Relaxed structures: Si3N4

In Si3N4, one N atom in 16 was replaced by C, O or Se. All runs used one cell of 28 atoms, in which the atoms and the lattice relaxed.

Se substituting for N in Si3N4 (I-43d), 1 in 16, spin-polarized, relaxed in PBE (GPAW):
{"group": "R3", "cell": {"a": 9.424, "c": 11.409}, "sites": [["N", "3a", 0, 0, 0.0272], ["N", "3a", 0, 0, 0.5321], ["N", "3a", 0, 0, 0.783], ["N", "9b", 0.1329, 0.341, 0.8192], ["N", "9b", 0.1352, 0.7935, 0.0772], ["N", "9b", 0.1424, 0.788, 0.5714], ["N", "9b", 0.1492, 0.365, 0.3225], ["Se", "3a", 0, 0, 0.2777], ["Si", "9b", 0.126, 0.4058, 0.9619], ["Si", "9b", 0.1665, 0.7075, 0.2073], ["Si", "9b", 0.1749, 0.7174, 0.7089], ["Si", "9b", 0.1773, 0.4626, 0.4583]]}
